Relaxed structures: WSSe

Hydrostatic pressure was applied to WSSe. The atoms and the lattice relaxed at each pressure.

WSSe (R3m), at 1 GPa, relaxed in PBE+D3(BJ) (VASP):
{"group": "R3m", "cell": {"a": 3.211, "c": 18.386}, "sites": [["S", "3a", 0, 0, 0.421], ["Se", "3a", 0, 0, 0.2438], ["W", "3a", 0, 0, 0.004]]}

WSSe (R3m), at 2 GPa, relaxed in PBE+D3(BJ) (VASP):
{"group": "R3m", "cell": {"a": 3.203, "c": 18.197}, "sites": [["S", "3a", 0, 0, 0.5781], ["Se", "3a", 0, 0, 0.7572], ["W", "3a", 0, 0, 0.996]]}

WSSe (R3m), at 3 GPa, relaxed in PBE+D3(BJ) (VASP):
{"group": "R3m", "cell": {"a": 3.195, "c": 18.042}, "sites": [["S", "3a", 0, 0, 0.4227], ["Se", "3a", 0, 0, 0.242], ["W", "3a", 0, 0, 0.004]]}
